Computed properties of Ti3N4 (I-43d)

This crystal was built from Zr3N4 (I-43d) by replacing Zr by Ti.

r2SCAN: meta-GGA DFT (our DFT code), gave the structure
G0W0@r2SCAN: many-body GW (VASP), at the r2SCAN geometry
PBEsol: plane-wave DFT (our DFT code), relaxed for itself
PET-OMat-S: machine-learned potential, relaxed for itself

Computing times, on virtual CPUs of a shared AMD EPYC server
Method | k-points | One run
r2SCAN (our DFT code) | 5×5×5 | 24 s on 1 CPU
PBEsol (our DFT code) | 5×5×5 | 12 s on 1 CPU
TASK (GPAW) | 5×5×5 | not given
mBJ (VASP) | 5×5×5 | not given
DD-RSH-CAM (VASP) | 3×3×3 | not given
HSE06 (VASP) | 3×3×3 | not given
G0W0@r2SCAN (VASP) | 3×3×3 | not given
evGW0@r2SCAN (VASP) | 2×2×2 | not given
PET-OMat-S | n/a | under 1 s on 1 CPU
One run is the wall time to compute the 14-atom cell from scratch, at fixed geometry with those k-points, plus any analysis of its bands, orbitals and charges, which differs between methods. One run of DD-RSH-CAM (VASP) leaves out the run for its permittivity.

The G0W0@r2SCAN gap is rough, as its basis and k-mesh aren't fully converged.

data_Ti3N4
_symmetry_space_group_name_H-M 'I-43d'
_symmetry_Int_Tables_number 220
_cell_length_a 6.348
_cell_length_b 6.348
_cell_length_c 6.348
_cell_angle_alpha 90
_cell_angle_beta 90
_cell_angle_gamma 90
loop_
_atom_site_label
_atom_site_fract_x
_atom_site_fract_y
_atom_site_fract_z
N1 0.1949 0.1949 0.1949
Ti1 0 0.25 0.875

Ti has 8 N at 2.02 to 2.40 Å.

At 0 K, r2SCAN finds no imaginary vibration at the zone centre.

Property | Method and value
Band gap (eV) | r2SCAN gives 0.52, G0W0@r2SCAN gives 0.86, PBEsol gives 0.07
Formation energy (eV/atom) | r2SCAN gives −1.484, PBEsol gives −1.442, PET-OMat-S gives −1.305
Volume per atom (Å³) | r2SCAN gives 9.14, PBEsol gives 8.64, PET-OMat-S gives 9.14
Bulk modulus (GPa) | PBEsol gives 254, PET-OMat-S gives 147
Harmonic-mean electron mass (m_e) | r2SCAN gives 0.438
Harmonic-mean hole mass (m_e) | r2SCAN gives 2.66

In r2SCAN the gap is nearly direct; the valence edge is mainly N p and Ti d; the conduction edge is mainly Ti d. The self-consistent evGW0@r2SCAN in the program VASP gives a band gap of 0.88 eV.